Relaxed structures from a DFT study of Y on Hf's site in HfZrO4 (Cmmm)

They can include metastable forms and reference structures, such as a clean host or a free molecule. Learned potentials proposed many of the starting structures, and made any amorphous part.

A periodic cell (Hf11O48YZr12, charge -1), relaxed in r2SCAN:
72
Lattice="6.855 -6.8707 0 -6.855 -6.8707 0 0 0 -9.7154" pbc="T T T"
Zr 0 -10.306 -8.087
O -3.419 -8.991 -8.096
O 3.416 -8.99 -8.098
O -0.004 -8.188 -8.096
Zr -3.417 -6.876 -8.101
Zr 3.402 -6.874 -8.101
O 0.001 -5.551 -8.093
O -3.429 -4.758 -8.097
O 3.413 -4.758 -8.097
Zr -0.002 -3.424 -8.088
O 0.013 -12.353 -7.955
O -0.006 -1.379 -7.963
O -1.357 -10.268 -6.469
O 1.351 -10.261 -6.466
O -4.762 -6.877 -6.477
O -2.075 -6.873 -6.466
Hf -0.004 -6.87 -6.477
O 2.069 -6.875 -6.462
O 4.755 -6.869 -6.481
Hf 6.852 -6.87 -6.466
O -1.357 -3.475 -6.471
O 1.35 -3.471 -6.469
Hf -3.431 -3.438 -6.477
Hf 3.424 -3.439 -6.476
O -0.004 -12.399 -4.859
Zr -0.005 -10.303 -4.859
O -3.449 -8.987 -4.859
O 3.449 -8.987 -4.858
O -0.007 -8.188 -4.859
Zr -3.434 -6.874 -4.859
Zr 3.43 -6.873 -4.859
O -0.005 -5.552 -4.86
O -3.453 -4.76 -4.859
O 3.445 -4.759 -4.858
Zr -0.006 -3.44 -4.859
O -0.007 -1.343 -4.861
O 1.35 -10.262 -3.25
O -2.075 -6.872 -3.253
O 2.069 -6.874 -3.255
Hf -0.003 -0.004 -3.255
O -1.358 -10.269 -3.249
O -4.763 -6.877 -3.241
Hf -0.003 -6.871 -3.241
O 4.756 -6.871 -3.239
O -1.358 -3.476 -3.249
O 1.349 -3.471 -3.25
Hf -3.432 -3.439 -3.242
Hf 3.423 -3.439 -3.241
O 0.002 -12.357 -1.765
O -0.009 -1.382 -1.756
Zr -0.004 -10.309 -1.63
O -3.417 -8.992 -1.622
O 3.418 -8.99 -1.621
O -0.007 -8.188 -1.623
Zr -3.414 -6.876 -1.618
Zr 3.407 -6.874 -1.618
O -0.003 -5.551 -1.625
O -3.428 -4.758 -1.621
O 3.414 -4.758 -1.622
Zr -0.004 -3.426 -1.63
Y -0.005 -13.728 -0.003
O -1.348 -10.332 -0.001
O 1.343 -10.322 -0.004
O -4.671 -6.89 0
O -2.059 -6.868 -0.001
Hf -0.005 -6.863 -0.002
O 2.049 -6.875 -0.003
O 4.659 -6.87 -0.001
Hf -3.429 -3.44 -0.002
O -1.35 -3.424 -0.001
O 1.343 -3.419 -0.002
Hf 3.425 -3.44 -0.002

A periodic cell (Hf11O48YZr12, charge +1), relaxed in r2SCAN:
72
Lattice="6.855 -6.8707 0 -6.855 -6.8707 0 0 0 -9.7154" pbc="T T T"
O -1.328 -10.359 -9.686
Hf 3.454 -10.265 -9.71
O -2.196 -6.879 -9.712
O 4.59 -6.811 -9.705
O -5.241 -6.255 -8.942
O 0.479 -12.512 -8.186
Zr 0.07 -10.218 -8.117
O -3.453 -8.926 -8.117
O 3.397 -8.944 -8.09
O -0.014 -8.199 -8.094
Zr 3.312 -6.834 -8.107
O -0.057 -5.596 -8.124
O -3.285 -4.695 -8.084
O 3.367 -4.726 -8.109
Zr 0.009 -3.498 -8.083
Zr -3.379 -6.807 -8.009
O -0.053 -1.454 -7.918
O -1.323 -10.4 -6.56
O 4.784 -6.793 -6.551
Hf -3.427 -10.288 -6.489
O 1.364 -10.29 -6.477
Hf 3.456 -10.269 -6.47
Hf 0.01 -6.854 -6.457
O -2.094 -6.834 -6.45
O -1.336 -3.489 -6.451
O 1.359 -3.503 -6.469
O -4.779 -6.903 -6.431
O 2.061 -6.856 -6.433
Hf -0.004 -0.123 -6.422
O 0.006 -12.436 -4.898
Zr -0.008 -10.345 -4.879
O -3.411 -8.964 -4.87
O -0.036 -8.229 -4.898
Zr -3.489 -6.839 -4.883
Zr 3.505 -6.835 -4.877
O -3.452 -4.738 -4.859
O 3.463 -4.733 -4.867
Zr -0.002 -3.494 -4.853
O 0.005 -1.363 -4.859
O 3.484 -8.95 -4.849
O -0.006 -5.593 -4.844
Hf 0.008 -13.711 -3.253
Hf -3.422 -10.286 -3.254
O 1.343 -10.3 -3.261
Hf 0.069 -6.96 -3.263
O -2.038 -6.874 -3.308
O 2.09 -6.875 -3.295
O 1.37 -3.525 -3.268
O -1.346 -10.313 -3.246
Hf 3.431 -10.276 -3.244
O -4.733 -6.836 -3.211
O 4.771 -6.838 -3.222
O -1.353 -3.513 -3.248
O 0.063 -1.457 -1.88
Zr -3.237 -6.83 -1.784
O 0.005 -12.453 -1.675
Zr 0.028 -3.515 -1.655
Zr 0.006 -10.407 -1.63
O 3.435 -8.957 -1.632
O -3.471 -8.917 -1.601
O -0.063 -8.236 -1.63
Zr 3.366 -6.835 -1.635
O -0.059 -5.615 -1.644
O -3.434 -4.761 -1.593
O 3.41 -4.722 -1.625
Y -0.204 -0.342 -0.081
Hf -3.414 -10.285 -0.001
O 1.37 -10.269 -0.023
Hf -0.058 -6.911 -0.035
O 1.981 -6.867 -0.028
O 1.344 -3.408 -0.005
O -1.316 -3.316 -0.034

A periodic cell (Hf23O96YZr24, charge -1), relaxed in r2SCAN:
144
Lattice="-13.71 0 0 -6.855 -6.8707 9.7154 -6.855 6.8707 9.7154" pbc="T T T"
O -4.805 0.001 -0.001
Zr -10.266 0 1.618
Zr -3.447 0 1.618
O -15.806 0.002 3.25
Hf -6.855 0.001 3.246
Hf -13.71 0.001 3.272
O -11.613 -0.001 3.251
O -8.925 0.001 3.259
O -4.785 0 3.259
Zr -13.71 -3.437 4.864
Zr -6.855 -3.431 4.851
O -17.129 -2.112 4.854
O -10.289 -2.112 4.854
O -13.71 -1.331 4.908
O -6.855 -1.32 4.859
Zr -17.136 0.001 4.859
Zr -10.282 0 4.859
O -13.71 1.334 4.907
O -6.855 1.322 4.859
O -17.129 2.113 4.854
O -10.29 2.113 4.854
Zr -13.71 3.441 4.864
Hf -17.14 -3.43 6.476
O -15.058 -3.439 6.484
O -12.361 -3.438 6.483
Hf -10.28 -3.43 6.476
O -8.207 -3.399 6.459
O -5.502 -3.398 6.459
O -15.792 0.001 6.487
Hf -13.709 0.001 6.498
O -11.627 0.001 6.486
O -8.935 0.001 6.483
Hf -6.854 0.002 6.483
O -4.774 0.001 6.482
Hf -17.139 3.431 6.475
O -15.058 3.441 6.483
O -12.361 3.441 6.483
Hf -10.28 3.431 6.475
O -8.207 3.402 6.458
O -5.502 3.403 6.459
O -6.852 -5.488 7.936
O -6.856 5.493 7.939
O -13.71 -5.547 8.091
O -17.132 -4.752 8.089
O -10.29 -4.752 8.088
Zr -13.709 -3.44 8.097
Zr -6.855 -3.443 8.084
O -17.139 -2.111 8.101
O -10.279 -2.112 8.102
O -13.709 -1.328 8.109
O -6.855 -1.315 8.098
Zr -17.14 0.001 8.097
Zr -10.279 0 8.097
O -13.71 1.33 8.11
O -6.854 1.319 8.097
O -17.14 2.113 8.101
O -10.28 2.113 8.101
Zr -13.71 3.442 8.097
Zr -6.855 3.45 8.084
O -17.129 4.753 8.088
O -10.288 4.753 8.089
O -13.71 5.549 8.091
O -15.76 -6.868 9.715
Hf -13.71 -6.869 9.715
O -9.053 -6.869 9.716
Y -6.855 -6.863 9.715
O -19.219 -3.462 9.715
O -8.2 -3.467 9.716
Hf -17.14 -3.441 9.715
O -15.056 -3.441 9.715
O -12.363 -3.441 9.715
Hf -10.279 -3.443 9.715
O -18.483 0.002 9.715
O -15.792 0.001 9.715
Hf -13.71 0.001 9.715
O -11.628 0.001 9.715
O -8.936 0.002 9.715
Hf -6.854 0.004 9.715
Hf -17.14 3.444 9.715
O -15.056 3.443 9.715
O -12.363 3.443 9.715
Hf -10.278 3.443 9.715
O -19.219 3.466 9.715
O -8.2 3.464 9.715
O -18.367 6.867 9.715
O -13.709 -5.547 11.34
O -17.133 -4.752 11.341
O -10.291 -4.752 11.342
Zr -20.564 -3.443 11.347
Zr -13.709 -3.44 11.334
O -17.14 -2.111 11.329
O -10.279 -2.112 11.329
O -20.565 -1.315 11.332
O -13.71 -1.328 11.321
Zr -17.14 0.001 11.334
Zr -10.279 0 11.334
O -20.564 1.319 11.334
O -13.71 1.33 11.321
O -17.14 2.113 11.329
O -10.28 2.113 11.33
Zr -20.564 3.45 11.347
Zr -13.71 3.442 11.334
O -17.129 4.753 11.342
O -10.289 4.753 11.342
O -13.71 5.549 11.339
O -20.56 -5.488 11.495
O -20.567 5.493 11.492
O -15.058 -3.439 12.947
O -12.361 -3.439 12.947
O -22.645 0.001 12.948
Hf -20.564 0.002 12.947
O -18.484 0.001 12.948
O -15.792 0.001 12.944
Hf -13.71 0.001 12.933
O -11.627 0.001 12.944
O -15.058 3.441 12.947
O -12.361 3.441 12.947
O -21.917 -3.4 12.971
O -19.212 -3.397 12.972
Hf -17.14 -3.429 12.955
Hf -10.28 -3.43 12.955
O -21.917 3.402 12.972
O -19.212 3.403 12.972
Hf -17.139 3.431 12.955
Hf -10.28 3.431 12.955
O -13.71 -1.332 14.523
O -13.71 1.334 14.523
Zr -13.71 -3.438 14.567
O -17.129 -2.112 14.576
O -10.289 -2.112 14.576
O -20.565 -1.319 14.571
Zr -17.137 0.001 14.571
Zr -10.282 0 14.571
O -20.565 1.322 14.572
O -17.129 2.113 14.577
O -10.29 2.113 14.577
O -22.635 0.001 16.172
Hf -20.564 0.001 16.185
O -18.495 0.001 16.172
O -15.806 0.001 16.18
Hf -13.709 0.001 16.158
O -11.613 -0.001 16.18
Zr -23.974 0 17.812
Zr -17.155 0 17.812

A periodic cell (Hf23O96YZr24, charge +1), relaxed in r2SCAN:
144
Lattice="-13.71 0 0 -6.855 -6.8707 9.7154 -6.855 6.8707 9.7154" pbc="T T T"
O -9.083 0 0.01
Zr -3.531 0.002 1.624
Zr -10.24 0.058 1.759
O -15.773 0.066 3.195
Hf -13.695 -0.127 3.338
O -11.619 -0.034 3.349
O -8.942 0.02 3.299
Hf -6.848 -0.001 3.26
O -4.792 -0.005 3.285
O -17.105 -2.112 4.853
O -10.278 -2.107 4.874
O -13.72 -1.364 4.917
O -6.869 -1.343 4.851
Zr -17.095 0.006 4.859
Zr -10.284 0.014 4.932
O -13.706 1.292 4.891
O -6.862 1.299 4.868
O -17.107 2.113 4.867
O -10.284 2.125 4.864
Zr -13.704 3.39 4.855
Zr -6.84 3.421 4.853
O -15.061 -3.472 6.49
O -12.36 -3.468 6.482
O -8.197 -3.462 6.477
Hf -17.144 -3.42 6.475
Hf -10.273 -3.433 6.479
O -5.505 -3.442 6.463
Hf -6.836 -0.055 6.476
O -15.782 0.004 6.49
Hf -13.707 0.001 6.527
O -11.627 0.001 6.521
O -8.919 -0.009 6.516
O -4.754 -0.012 6.465
Hf -17.139 3.436 6.472
O -15.056 3.438 6.478
O -12.365 3.431 6.479
Hf -10.269 3.435 6.487
O -8.198 3.376 6.461
O -5.487 3.354 6.451
O -6.784 5.415 7.834
O -6.829 -5.595 8.018
O -13.781 -5.58 8.084
O -17.159 -4.779 8.11
O -10.299 -4.76 8.091
Zr -13.696 -3.452 8.1
Zr -6.844 -3.546 8.091
O -17.117 -2.115 8.1
O -10.261 -2.122 8.11
O -6.845 -1.374 8.095
O -13.71 -1.34 8.109
Zr -17.134 0.005 8.097
Zr -10.268 -0.004 8.119
O -13.715 1.321 8.116
O -6.836 1.272 8.1
O -17.138 2.135 8.107
O -10.261 2.117 8.119
Zr -13.71 3.428 8.098
Zr -6.84 3.36 8.063
O -17.195 4.816 8.107
O -10.294 4.771 8.091
O -13.78 5.543 8.096
Y -7.045 6.528 9.641
O -9.117 -6.837 9.733
O -12.35 -3.463 9.715
Hf -10.263 -3.45 9.718
O -19.189 -3.431 9.706
Hf -17.108 -3.427 9.734
O -15.039 -3.441 9.711
Hf -6.836 -0.05 9.683
O -18.479 -0.003 9.71
O -15.793 0.006 9.717
Hf -13.713 -0.013 9.726
O -11.624 -0.008 9.72
O -8.913 -0.022 9.714
O -19.233 3.483 9.719
Hf -17.144 3.463 9.722
O -15.068 3.46 9.713
O -12.365 3.458 9.715
Hf -10.283 3.456 9.717
O -8.183 3.55 9.698
Hf -13.784 6.862 9.726
O -11.732 6.861 9.707
O -8.169 -3.534 9.753
O -18.957 -6.248 10.518
O -20.094 -5.651 11.274
O -13.759 -5.564 11.339
O -10.329 -4.768 11.335
Zr -20.488 -3.362 11.322
Zr -13.693 -3.448 11.336
O -17.147 -2.091 11.333
O -10.244 -2.123 11.335
O -20.539 -1.347 11.34
O -13.708 -1.34 11.321
Zr -17.146 0.023 11.328
Zr -10.257 -0.004 11.301
O -20.568 1.275 11.316
O -13.72 1.322 11.319
O -17.149 2.142 11.329
O -10.256 2.114 11.316
Zr -13.716 3.431 11.334
O -17.195 4.813 11.327
O -13.763 5.551 11.342
O -17.007 -4.709 11.384
Zr -20.57 3.369 11.358
O -10.296 4.763 11.355
O -20.609 5.418 11.548
O -21.869 -3.563 12.895
O -12.342 -3.472 12.946
Hf -10.262 -3.457 12.946
O -22.642 -0.005 12.941
O -15.792 0.001 12.937
Hf -13.724 -0.016 12.927
O -11.633 0 12.898
O -15.069 3.445 12.943
O -12.367 3.435 12.946
O -19.194 -3.432 12.968
Hf -17.104 -3.395 12.976
O -15.031 -3.414 12.96
Hf -20.554 -0.002 12.964
O -18.48 0.002 12.959
O -21.92 3.35 12.982
O -19.222 3.379 12.981
Hf -10.284 3.422 12.954
Hf -17.15 3.46 12.961
O -13.683 -1.338 14.523
Zr -10.343 -0.001 14.485
O -13.7 1.318 14.516
O -17.111 -2.093 14.6
O -10.27 -2.115 14.555
O -20.574 -1.355 14.555
Zr -17.099 0.015 14.566
O -20.559 1.287 14.58
O -17.125 2.122 14.565
O -10.301 2.104 14.576
Zr -20.575 3.377 14.592
Zr -13.719 3.423 14.566
O -22.615 -0.007 16.099
Hf -13.703 0.008 16.142
Hf -20.512 -0.043 16.179
O -18.493 -0.001 16.162
O -15.799 0.011 16.207
O -11.587 0.015 16.179
Zr -23.816 0.029 17.624
Zr -17.203 0.013 17.807

A periodic cell (Hf11O48YZr12, charge +1), relaxed in HSE06:
72
Lattice="6.855 -6.8707 0 -6.855 -6.8707 0 0 0 -9.7154" pbc="T T T"
O -1.315 -10.361 -9.689
Hf 3.451 -10.268 -9.711
O -2.223 -6.875 -9.709
O 4.582 -6.815 -9.708
O -5.254 -6.248 -8.955
O 0.485 -12.522 -8.207
Zr 0.07 -10.215 -8.12
O -3.459 -8.914 -8.115
O 3.396 -8.939 -8.092
O -0.022 -8.21 -8.095
Zr 3.318 -6.834 -8.107
O -0.057 -5.591 -8.12
O -3.288 -4.703 -8.08
O 3.367 -4.731 -8.111
Zr 0.011 -3.498 -8.085
Zr -3.383 -6.801 -8
O -0.048 -1.461 -7.932
O -1.307 -10.398 -6.561
Hf -3.424 -10.286 -6.49
O 1.353 -10.293 -6.484
Hf 3.458 -10.268 -6.47
Hf 0.012 -6.857 -6.457
O -2.106 -6.838 -6.455
O 4.777 -6.799 -6.546
O -1.322 -3.491 -6.452
O 1.349 -3.507 -6.469
O -4.758 -6.9 -6.42
O 2.074 -6.857 -6.439
Hf 0.002 -0.131 -6.427
O 0.011 -12.435 -4.9
Zr -0.006 -10.35 -4.882
O -3.411 -8.958 -4.869
O 3.483 -8.943 -4.851
O -0.031 -8.236 -4.893
Zr -3.481 -6.841 -4.876
Zr 3.501 -6.833 -4.877
O -3.449 -4.747 -4.859
O 3.465 -4.739 -4.867
Zr -0.001 -3.495 -4.854
O 0.01 -1.372 -4.864
O -0.006 -5.59 -4.847
Hf 0.011 -13.715 -3.252
Hf -3.424 -10.286 -3.253
O -1.334 -10.317 -3.251
O 1.332 -10.302 -3.262
Hf 0.07 -6.958 -3.257
O -2.054 -6.873 -3.288
O 2.098 -6.872 -3.288
O -1.34 -3.51 -3.251
O 1.355 -3.527 -3.266
Hf 3.432 -10.274 -3.244
O -4.716 -6.837 -3.214
O 4.759 -6.841 -3.227
O 0.063 -1.453 -1.858
Zr -3.242 -6.831 -1.779
O 0.004 -12.446 -1.679
Zr 0.025 -3.504 -1.654
Zr 0.005 -10.408 -1.634
O 3.436 -8.95 -1.631
O -3.472 -8.907 -1.605
O -0.068 -8.238 -1.627
Zr 3.369 -6.834 -1.635
O -0.064 -5.604 -1.636
O -3.436 -4.77 -1.597
O 3.409 -4.728 -1.624
Y -0.207 -0.328 -0.074
Hf -3.416 -10.278 -0.002
O 1.356 -10.26 -0.026
Hf -0.056 -6.908 -0.033
O 1.994 -6.867 -0.026
O 1.333 -3.41 -0.007
O -1.307 -3.321 -0.03

A periodic cell (Hf11O48YZr12, charge -1), relaxed in HSE06:
72
Lattice="6.855 -6.8707 0 -6.855 -6.8707 0 0 0 -9.7154" pbc="T T T"
Zr -0.002 -10.314 -8.087
O -3.42 -8.983 -8.097
O 3.416 -8.983 -8.096
O -0.005 -8.198 -8.096
Zr -3.419 -6.874 -8.103
Zr 3.407 -6.874 -8.104
O -0.001 -5.544 -8.095
O -3.427 -4.763 -8.096
O 3.412 -4.763 -8.096
Zr -0.002 -3.422 -8.087
O 0.004 -12.353 -7.966
O -0.007 -1.387 -7.971
O -1.345 -10.272 -6.469
O 1.338 -10.266 -6.466
Hf 3.423 -10.309 -6.476
O -4.75 -6.876 -6.477
O -2.089 -6.871 -6.467
Hf -0.005 -6.871 -6.477
O 2.08 -6.874 -6.465
O 4.742 -6.87 -6.48
Hf 6.852 -6.871 -6.474
O -1.345 -3.474 -6.469
O 1.338 -3.471 -6.467
Hf 3.425 -3.437 -6.476
O -0.003 -12.397 -4.86
Zr -0.005 -10.305 -4.859
O -3.45 -8.979 -4.859
O 3.448 -8.979 -4.86
O -0.006 -8.198 -4.859
Zr -3.432 -6.875 -4.86
Zr 3.429 -6.874 -4.86
O -0.004 -5.544 -4.859
O -3.453 -4.768 -4.859
O 3.444 -4.768 -4.86
Zr -0.005 -3.438 -4.859
O -0.006 -1.346 -4.859
O -1.345 -10.271 -3.25
O 1.339 -10.267 -3.252
O -2.089 -6.871 -3.252
O 2.081 -6.873 -3.253
O 1.338 -3.47 -3.251
Hf 3.423 -10.308 -3.243
O -4.748 -6.876 -3.241
Hf -0.003 -6.873 -3.241
O 4.742 -6.871 -3.24
Hf 6.852 -6.872 -3.245
O -1.346 -3.474 -3.25
Hf 3.425 -3.438 -3.243
O 0.001 -12.353 -1.752
O -0.006 -1.386 -1.747
Zr -0.003 -10.314 -1.632
O -3.419 -8.983 -1.622
O 3.418 -8.983 -1.622
O -0.006 -8.197 -1.622
Zr -3.415 -6.874 -1.615
Zr 3.409 -6.874 -1.615
O -0.002 -5.543 -1.624
O -3.426 -4.763 -1.622
O 3.413 -4.763 -1.622
Zr -0.003 -3.422 -1.631
Y -0.004 -13.734 -0.001
O -1.337 -10.33 -0.001
O 1.33 -10.323 -0.002
O -4.66 -6.88 -0.002
O -2.07 -6.867 -0.001
Hf -0.004 -6.866 -0.002
O 2.061 -6.874 -0.002
O 4.653 -6.869 -0.001
Hf -3.431 -3.438 -0.001
O -1.338 -3.422 -0.001
O 1.331 -3.418 -0.002
Hf 3.424 -3.438 -0.001

A periodic cell (Hf11O48YZr12, net moment 1 μB), relaxed in HSE06:
72
Lattice="6.855 -6.8707 0 -6.855 -6.8707 0 0 0 -9.7154" pbc="T T T"
O -4.672 -6.894 -9.706
O 4.666 -6.894 -9.706
O -1.332 -3.411 -9.694
O 1.325 -3.413 -9.694
Zr -0.004 -10.297 -8.086
O -3.405 -8.984 -8.102
O 3.398 -8.984 -8.101
O -0.004 -8.208 -8.099
Zr -3.4 -6.876 -8.109
Zr 3.393 -6.876 -8.108
O -0.003 -5.602 -8.098
O -3.415 -4.769 -8.095
O 3.407 -4.769 -8.095
Zr -0.003 -3.613 -8.097
O -0.004 -12.341 -7.954
O -0.003 -1.395 -7.951
Hf -3.424 -10.304 -6.481
O -1.341 -10.263 -6.461
O 1.334 -10.263 -6.461
Hf 3.416 -10.304 -6.48
O -4.781 -6.903 -6.504
O -2.088 -6.884 -6.462
Hf -0.004 -6.916 -6.456
O 2.081 -6.885 -6.462
O 4.774 -6.902 -6.504
O -1.336 -3.446 -6.501
O 1.33 -3.443 -6.501
Hf -0.004 -13.609 -6.379
O -3.46 -8.984 -4.859
O 3.453 -8.984 -4.859
Zr -3.433 -6.883 -4.858
Zr 3.426 -6.882 -4.858
O -0.003 -5.526 -4.887
O -3.455 -4.774 -4.872
O 3.447 -4.774 -4.873
Zr -0.003 -3.408 -4.869
O -0.004 -1.321 -4.869
O -0.003 -12.364 -4.816
Zr -0.004 -10.256 -4.845
O -0.004 -8.179 -4.834
O -1.349 -10.26 -3.251
O 1.342 -10.259 -3.251
O -2.092 -6.86 -3.259
O 2.085 -6.861 -3.259
O -1.335 -3.461 -3.253
O 1.328 -3.461 -3.252
O -4.754 -6.88 -3.242
O 4.747 -6.879 -3.242
Hf -0.004 -6.806 -3.241
Hf -3.429 -3.45 -3.244
Hf 3.422 -3.45 -3.244
Hf -0.004 -0.027 -3.229
O -0.003 -12.335 -1.78
O -0.004 -8.187 -1.653
O -0.003 -1.364 -1.709
Zr -0.003 -10.292 -1.641
O -3.426 -8.989 -1.626
O 3.419 -8.99 -1.626
Zr -3.422 -6.882 -1.62
Zr 3.415 -6.883 -1.619
O -0.004 -5.531 -1.602
O -3.422 -4.771 -1.619
O 3.415 -4.771 -1.619
Zr -0.004 -3.401 -1.627
Y -0.004 -13.613 -0.034
O -1.332 -10.335 -0.006
O 1.325 -10.334 -0.006
Hf 3.418 -10.31 -0.003
O -2.069 -6.88 -0.008
Hf -0.003 -6.922 -0.033
O 2.061 -6.881 -0.008
Hf 3.429 -3.439 -0.003

A periodic cell (Hf11O48YZr12, charge +1), relaxed in DD-RSH-CAM:
72
Lattice="6.855 -6.8707 0 -6.855 -6.8707 0 0 0 -9.7154" pbc="T T T"
O -1.31 -10.358 -9.689
Hf 3.453 -10.272 -9.714
O -2.233 -6.871 -9.709
O 4.567 -6.829 -9.708
O -5.267 -6.238 -8.916
O 0.491 -12.523 -8.182
Zr 0.072 -10.198 -8.121
O -3.461 -8.922 -8.119
O 3.396 -8.946 -8.094
O -0.018 -8.2 -8.099
Zr 3.316 -6.841 -8.108
O -0.05 -5.589 -8.115
O -3.298 -4.706 -8.077
O 3.378 -4.734 -8.109
Zr 0.012 -3.491 -8.086
Zr -3.383 -6.803 -7.996
O -0.05 -1.456 -7.937
O -1.303 -10.382 -6.556
Hf -3.425 -10.287 -6.493
O 1.347 -10.288 -6.485
Hf 3.458 -10.269 -6.47
Hf 0.014 -6.856 -6.455
O -2.11 -6.841 -6.46
O 4.768 -6.813 -6.543
O -1.318 -3.484 -6.453
O 1.345 -3.499 -6.47
O -4.755 -6.907 -6.413
O 2.079 -6.858 -6.442
Hf 0.001 -0.135 -6.424
O 0.005 -12.438 -4.897
Zr -0.004 -10.35 -4.882
O -3.411 -8.965 -4.868
O 3.474 -8.949 -4.85
O -0.024 -8.231 -4.892
Zr -3.478 -6.847 -4.876
Zr 3.501 -6.84 -4.875
O -0.004 -5.587 -4.851
O -3.447 -4.748 -4.861
O 3.464 -4.743 -4.872
Zr 0.001 -3.496 -4.856
O 0.01 -1.37 -4.861
Hf -3.42 -10.293 -3.255
O -1.328 -10.313 -3.253
O 1.326 -10.301 -3.261
Hf 0.073 -6.953 -3.263
O -2.052 -6.872 -3.291
O 2.104 -6.872 -3.286
O -1.336 -3.503 -3.256
O 1.352 -3.52 -3.268
Hf 0.009 -13.716 -3.247
Hf 3.429 -10.28 -3.246
O -4.713 -6.846 -3.219
O 4.752 -6.848 -3.229
Zr -3.237 -6.838 -1.784
O 0.054 -1.45 -1.849
O 0 -12.43 -1.696
Zr 0.022 -3.498 -1.66
Zr 0.003 -10.397 -1.634
O 3.432 -8.96 -1.633
O -3.458 -8.92 -1.608
O -0.063 -8.223 -1.628
Zr 3.367 -6.842 -1.634
O -0.057 -5.602 -1.641
O -3.432 -4.771 -1.601
O 3.412 -4.733 -1.626
Y -0.208 -0.296 -0.075
Hf -3.417 -10.285 -0.003
O 1.354 -10.265 -0.024
Hf -0.049 -6.892 -0.035
O 1.995 -6.866 -0.025
O 1.329 -3.419 -0.012
O -1.303 -3.348 -0.03

A periodic cell (Hf11O48YZr12, charge -1), relaxed in DD-RSH-CAM:
72
Lattice="6.855 -6.8707 0 -6.855 -6.8707 0 0 0 -9.7154" pbc="T T T"
Zr -0.002 -10.315 -8.085
O -3.419 -8.986 -8.096
O 3.415 -8.985 -8.096
O -0.004 -8.196 -8.096
Zr -3.418 -6.874 -8.104
Zr 3.406 -6.874 -8.105
O -0.001 -5.547 -8.094
O -3.426 -4.76 -8.096
O 3.411 -4.76 -8.096
Zr -0.003 -3.421 -8.085
O 0.003 -12.353 -7.966
O -0.006 -1.388 -7.97
O -1.341 -10.273 -6.468
O 1.334 -10.268 -6.466
Hf 3.423 -10.308 -6.476
O -4.743 -6.876 -6.476
O -2.092 -6.871 -6.468
Hf -0.005 -6.872 -6.476
O 2.084 -6.874 -6.466
O 4.736 -6.87 -6.48
Hf 6.852 -6.871 -6.478
O -1.341 -3.472 -6.468
O 1.334 -3.469 -6.467
Hf 3.425 -3.436 -6.476
O -0.003 -12.402 -4.86
Zr -0.005 -10.307 -4.859
O -3.449 -8.981 -4.859
O 3.446 -8.981 -4.86
O -0.006 -8.196 -4.859
Zr -3.431 -6.875 -4.86
Zr 3.427 -6.874 -4.86
O -0.003 -5.546 -4.859
O -3.451 -4.765 -4.859
O 3.442 -4.765 -4.86
Zr -0.005 -3.437 -4.859
O -0.005 -1.341 -4.859
O -1.341 -10.273 -3.251
O 1.334 -10.269 -3.252
O -2.093 -6.871 -3.251
O 2.085 -6.873 -3.253
O -1.341 -3.472 -3.251
O 1.334 -3.469 -3.251
Hf 3.423 -10.307 -3.243
O -4.742 -6.875 -3.241
Hf -0.003 -6.873 -3.242
O 4.736 -6.872 -3.24
Hf 6.852 -6.871 -3.241
Hf 3.425 -3.438 -3.243
O 0.001 -12.353 -1.751
O -0.006 -1.387 -1.748
Zr -0.003 -10.315 -1.634
O -3.419 -8.985 -1.622
O 3.417 -8.986 -1.622
O -0.006 -8.195 -1.623
Zr -3.415 -6.874 -1.614
Zr 3.409 -6.874 -1.614
O -0.002 -5.546 -1.624
O -3.424 -4.76 -1.622
O 3.413 -4.76 -1.622
Zr -0.004 -3.421 -1.633
Y -0.003 -13.735 -0.001
O -1.332 -10.328 -0.001
O 1.325 -10.321 -0.002
Hf 3.424 -10.308 -0.001
O -4.652 -6.879 -0.002
O -2.072 -6.867 -0.001
Hf -0.004 -6.867 -0.002
O 2.063 -6.873 -0.002
O 4.645 -6.869 -0.001
O -1.333 -3.423 -0.001
O 1.325 -3.419 -0.002
Hf 3.424 -3.438 -0.001

A periodic cell (Hf11O48YZr12, net moment 1 μB), relaxed in DD-RSH-CAM:
72
Lattice="6.855 -6.8707 0 -6.855 -6.8707 0 0 0 -9.7154" pbc="T T T"
O -4.667 -6.889 -9.706
O 4.659 -6.889 -9.706
O -1.327 -3.421 -9.693
O 1.319 -3.422 -9.693
Zr -0.004 -10.296 -8.086
O -3.409 -8.986 -8.101
O 3.403 -8.986 -8.101
O -0.004 -8.207 -8.098
Zr -3.403 -6.875 -8.108
Zr 3.396 -6.875 -8.107
O -0.003 -5.612 -8.098
O -3.415 -4.766 -8.095
O 3.407 -4.766 -8.095
Zr -0.003 -3.635 -8.097
O -0.004 -12.34 -7.955
O -0.003 -1.397 -7.96
Hf -3.426 -10.303 -6.481
O -1.337 -10.266 -6.461
O 1.329 -10.266 -6.461
Hf 3.419 -10.304 -6.48
O -4.778 -6.896 -6.501
O -2.092 -6.885 -6.462
Hf -0.004 -6.919 -6.454
O 2.085 -6.886 -6.462
O 4.771 -6.896 -6.501
O -1.33 -3.453 -6.503
O 1.323 -3.451 -6.504
Hf -0.003 -13.597 -6.376
O -3.458 -8.985 -4.859
O 3.451 -8.985 -4.859
Zr -3.433 -6.882 -4.857
Zr 3.426 -6.881 -4.857
O -0.003 -5.531 -4.886
O -3.453 -4.77 -4.87
O 3.445 -4.77 -4.871
Zr -0.004 -3.408 -4.872
O -0.004 -1.315 -4.873
O -0.003 -12.364 -4.815
Zr -0.004 -10.254 -4.844
O -0.004 -8.178 -4.834
O -1.344 -10.26 -3.251
O 1.337 -10.259 -3.251
O -2.096 -6.86 -3.259
O 2.089 -6.861 -3.259
O -1.329 -3.458 -3.254
O 1.322 -3.457 -3.253
O -4.749 -6.879 -3.24
O 4.742 -6.878 -3.24
Hf -0.004 -6.809 -3.241
Hf -3.428 -3.447 -3.244
Hf 3.421 -3.447 -3.244
Hf -0.004 -0.03 -3.23
O -0.003 -12.335 -1.784
O -0.004 -8.186 -1.652
O -0.004 -1.362 -1.711
Zr -0.003 -10.291 -1.643
O -3.427 -8.991 -1.624
O 3.42 -8.991 -1.625
Zr -3.42 -6.881 -1.618
Zr 3.413 -6.882 -1.618
O -0.004 -5.536 -1.603
O -3.422 -4.767 -1.62
O 3.415 -4.767 -1.62
Zr -0.004 -3.401 -1.626
Y -0.004 -13.602 -0.04
O -1.328 -10.333 -0.006
O 1.321 -10.333 -0.006
Hf 3.42 -10.309 -0.002
O -2.072 -6.882 -0.005
Hf -0.004 -6.926 -0.034
O 2.064 -6.882 -0.006
Hf 3.428 -3.439 -0.003
